Hexagonal Hf9Cr4P from first principles

The starting structure is that of Hf9W4P (P63/mmc), with W replaced by Cr.

Method
VASP relaxed the atoms and the lattice in PBE, with PBE PAW potentials (P, Cr_pv, Hf_pv), a 520 eV cutoff, Gaussian smearing of 0.1 eV and 4×4×3 k-points along the computed cell's own vectors. The spins are collinear and spin–orbit coupling is left out, so no moment has an orbital part. An atom's moment is the part within a sphere round it, so the atoms' moments needn't add up to the cell's.

Computing times, on virtual CPUs of a shared Intel Xeon server
Method | k-points | Work | Runs | Total CPU time
PBE (VASP) | 4×4×3 | 1 cell of 28 atoms, relaxed | 4 | 8.5 h
A total includes any relaxation, mostly from another method's geometry, and further runs for band edges, spin states, other properties or references, whose cells and meshes can differ.

The PBE formation energy is against the pure elements, each relaxed by the same method, and has no fitted corrections. In a test on known compounds, such values lay typically 0.05 eV per atom from measured enthalpies, and over 0.18 in one case of ten. It doesn't show whether the crystal is stable against other compounds.

Results
Property | Method and value
Net spin moment of the 28-atom cell | PBE gives 0.00 μB
Formation energy | PBE gives −0.206 eV/atom
Volume | PBE gives 18.46 Å³ per atom

In PBE the state given has no atom with a moment of 0.1 μB or more, and no gap or one of under 0.1 eV. Its spins started with sizes of 3 μB on Cr. The crystal was first relaxed from a start with parallel spins, and two other patterns of signs were then tried at that geometry. Both ended with much the same moments as the first. An order that wasn't tried may lie lower. The relaxation kept the symmetry of the atoms and their starting spins. Any distortions of under 0.02 Å were then averaged out.

Structure
The crystal is hexagonal (P63/mmc). Its 28-atom cell in JSON:
{"lattice_angstrom": [[8.4734, 0.0, 0.0], [-4.2367, 7.3382, 0.0], [0.0, 0.0, 8.3104]], "species": ["P", "P", "Cr", "Cr", "Cr", "Cr", "Cr", "Cr", "Cr", "Cr", "Hf", "Hf", "Hf", "Hf", "Hf", "Hf", "Hf", "Hf", "Hf", "Hf", "Hf", "Hf", "Hf", "Hf", "Hf", "Hf", "Hf", "Hf"], "fractional": [[0.3333, 0.6667, 0.25], [0.6667, 0.3333, 0.75], [0.8974, 0.1026, 0.25], [0.8974, 0.7949, 0.25], [0.2051, 0.1026, 0.25], [0.1026, 0.8974, 0.75], [0.1026, 0.2051, 0.75], [0.7949, 0.8974, 0.75], [0.0, 0.0, 0.5], [0.0, 0.0, 0.0], [0.1931, 0.8069, 0.4516], [0.1931, 0.3862, 0.4516], [0.6138, 0.8069, 0.4516], [0.8069, 0.1931, 0.5484], [0.8069, 0.6138, 0.5484], [0.3862, 0.1931, 0.5484], [0.8069, 0.1931, 0.9516], [0.8069, 0.6138, 0.9516], [0.3862, 0.1931, 0.9516], [0.1931, 0.8069, 0.0484], [0.1931, 0.3862, 0.0484], [0.6138, 0.8069, 0.0484], [0.5394, 0.4606, 0.25], [0.5394, 0.0788, 0.25], [0.9212, 0.4606, 0.25], [0.4606, 0.5394, 0.75], [0.4606, 0.9212, 0.75], [0.0788, 0.5394, 0.75]]}

Spin moments in μB, in the same order of atoms:
PBE: 0.00 0.00 0.00 0.00 0.00 0.00 0.00 0.00 0.00 0.00 0.00 0.00 0.00 0.00 0.00 0.00 0.00 0.00 0.00 0.00 0.00 0.00 0.00 0.00 0.00 0.00 0.00 0.00